Relaxed structures: Sr2ZrRuO6

In Sr2ZrRuO6, every Ru atom was replaced by Nb, Ta or Pb. Each began in the structure of Sr2ZrRuO6, and the atoms and the lattice relaxed within its symmetry.

Sr2ZrRuO6 (I4/m), spin-polarized, relaxed in r2SCAN:
{"group": "I4/m", "cell": {"a": 5.659, "c": 8.116}, "sites": [["O", "4e", 0, 0, 0.2552], ["O", "8h", 0.2038, 0.2845, 0.5], ["Ru", "2b", 0, 0, 0.5], ["Sr", "4d", 0, 0.5, 0.25], ["Zr", "2a", 0, 0, 0]]}

Sr2ZrNbO6 (I4/m), relaxed in r2SCAN:
{"group": "I4/m", "cell": {"a": 5.725, "c": 8.245}, "sites": [["Nb", "2b", 0, 0, 0.5], ["O", "4e", 0, 0, 0.2542], ["O", "8h", 0.1989, 0.2917, 0.5], ["Sr", "4d", 0, 0.5, 0.25], ["Zr", "2a", 0, 0, 0]]}

Sr2ZrTaO6 (I4/m), relaxed in PBEsol:
{"group": "I4/m", "cell": {"a": 5.697, "c": 8.207}, "sites": [["O", "4e", 0, 0, 0.2552], ["O", "8h", 0.1974, 0.2914, 0.5], ["Sr", "4d", 0, 0.5, 0.25], ["Ta", "2b", 0, 0, 0.5], ["Zr", "2a", 0, 0, 0]]}

Sr2ZrPbO6 (I4/m), unstable to distortion according to a learned potential, relaxed in r2SCAN:
{"group": "I4/m", "cell": {"a": 5.818, "c": 8.444}, "sites": [["O", "4e", 0, 0, 0.2457], ["O", "8h", 0.1828, 0.6915, 0], ["Pb", "2b", 0, 0, 0.5], ["Sr", "4d", 0, 0.5, 0.25], ["Zr", "2a", 0, 0, 0]]}

Sr2ZrPbO6 (I4/m), held on the lattice of Sr2ZrRuO6, relaxed in r2SCAN:
{"group": "I4/m", "cell": {"a": 5.659, "c": 8.116}, "sites": [["O", "4e", 0, 0, 0.2469], ["O", "8h", 0.1787, 0.6866, 0], ["Pb", "2b", 0, 0, 0.5], ["Sr", "4d", 0, 0.5, 0.25], ["Zr", "2a", 0, 0, 0]]}

Sr2ZrPbO6 (I4/m), held on the lattice of Sr2ZrRuO6, relaxed in PBEsol:
{"group": "I4/m", "cell": {"a": 5.628, "c": 8.07}, "sites": [["O", "4e", 0, 0, 0.2465], ["O", "8h", 0.1752, 0.6843, 0], ["Pb", "2b", 0, 0, 0.5], ["Sr", "4d", 0, 0.5, 0.25], ["Zr", "2a", 0, 0, 0]]}
